Relaxed structures: HfSnSe4

Sheets with different numbers of (100) layers were taken from layered HfSnSe4, stacked as in the bulk. Indices refer to the conventional cell of the ordered crystal (C2/m). On the hexagonal axes of the simpler crystal in which Sn and Hf aren't told apart, (100) is of the type {0001}. Each sheet stands free in vacuum, and its atoms and in-plane lattice relaxed.

HfSnSe4 (C2/m), relaxed in PBE+D3(BJ) (GPAW):
{"group": "C2/m", "cell": {"a": 13.636, "b": 3.758, "c": 6.665, "beta": 118.04}, "sites": [["Hf", "2a", 0, 0, 0], ["Se", "4i", 0.1313, 0.5, 0.9685], ["Se", "4i", 0.132, 0, 0.4561], ["Sn", "2d", 0, 0.5, 0.5]]}

A sheet of HfSnSe4 (C2/m), 1 layer, relaxed in PBE+D3(BJ) (GPAW):
6
Lattice="6.6651 0 0 0 3.7346 0 0 0 16.1782" pbc="T T F"
Se 4.474 0 6.495
Se 1.056 1.867 6.488
Hf 0 0 8.089
Sn 3.333 1.867 8.089
Se 2.191 0 9.683
Se 5.609 1.867 9.69

A sheet of HfSnSe4 (C2/m), 2 layers, relaxed in PBE+D3(BJ) (GPAW):
12
Lattice="6.6728 0 0 0 3.723 0 0 0 22.1976" pbc="T T F"
Se 4.504 0 6.43
Se 1.064 1.862 6.426
Hf 0.011 0 8.045
Sn 3.341 1.862 8.013
Se 2.202 0 9.625
Se 5.616 1.862 9.627
Se 4.509 0 12.571
Se 1.251 1.862 12.572
Sn 0.111 0 14.185
Hf 3.442 1.862 14.153
Se 2.388 0 15.771
Se 5.621 1.862 15.767
